ZnMoN2 (P-6m2)

ZnMoN2 was derived from ZnMoN2 (P63/mmc) by rearranging the Zn and Mo atoms into a pattern of space group P-6m2.

Method
Our DFT code relaxed the cell in r2SCAN, with our DFT code's soft PAW datasets, plane waves to 500 eV, Gaussian smearing of 0.1 eV. That geometry also served for the hybrid HISS (our DFT code). A copy was also relaxed with the machine-learned potential SevenNet-0.

Computing times, on virtual CPUs of a shared AMD EPYC server
Method | k-points | One run
r2SCAN (our DFT code) | 13×13×2 | 1.8 min on 1 CPU
r2SCAN (VASP) | 13×13×2 | not given
SCAN+rVV10 (VASP) | 13×13×2 | not given
HISS (our DFT code) | 12×12×2 | 1.7 min on 8 CPUs
HSE06 (VASP) | 7×7×1 | not given
SevenNet-0 | n/a | under 1 s on 1 CPU
One run is the wall time to compute the 16-atom cell from scratch, at fixed geometry with those k-points, plus any analysis of its bands, orbitals and charges, which differs between methods.

A machine-learned potential finds that this structure, once disturbed, distorts and gains at least 127 meV per atom. HISS tends to make a metal's bands too wide and its moments too large, so a GGA is often nearer to measurement. HISS is a doubly range-separated hybrid on PBE, with exact exchange only at middle range. The density of states is a broadened average over interpolated bands, and can be 20% or more from the value at the Fermi level itself.

Structure
{"space_group": "P-6m2 (No. 187)", "abc_angstrom": [2.897, 2.897, 22.004], "angles": [90, 90, 120], "sites": [["N", "2h", 0.3333, 0.6667, 0.1907], ["N", "2h", 0.3333, 0.6667, 0.3077], ["N", "2i", 0.6667, 0.3333, 0.0636], ["N", "2i", 0.6667, 0.3333, 0.4342], ["Zn", "2g", 0, 0, 0.1151], ["Mo", "2g", 0, 0, 0.3756], ["Zn", "1c", 0.3333, 0.6667, 0], ["Zn", "1d", 0.3333, 0.6667, 0.5], ["Mo", "2i", 0.6667, 0.3333, 0.2474]]}

Properties
Method | Formation energy (eV/atom) | Volume per atom (Å³) | Density of states within 0.4 eV of E_F (states/eV per atom)
r2SCAN | −0.074 | 9.99 | 0.36
SevenNet-0 | −0.035 | 10.67 | n/a
HISS | n/a | n/a | 0.26

It has no band gap in r2SCAN, and the states at the Fermi level are mainly N p and Mo d. It has none in HISS either.

Stability
At 0 K, SevenNet-0 finds it unstable, with imaginary vibration at the zone centre (down to 104i cm⁻¹). In r2SCAN another ordering, of space group P63/mmc, lies 342 meV/atom lower.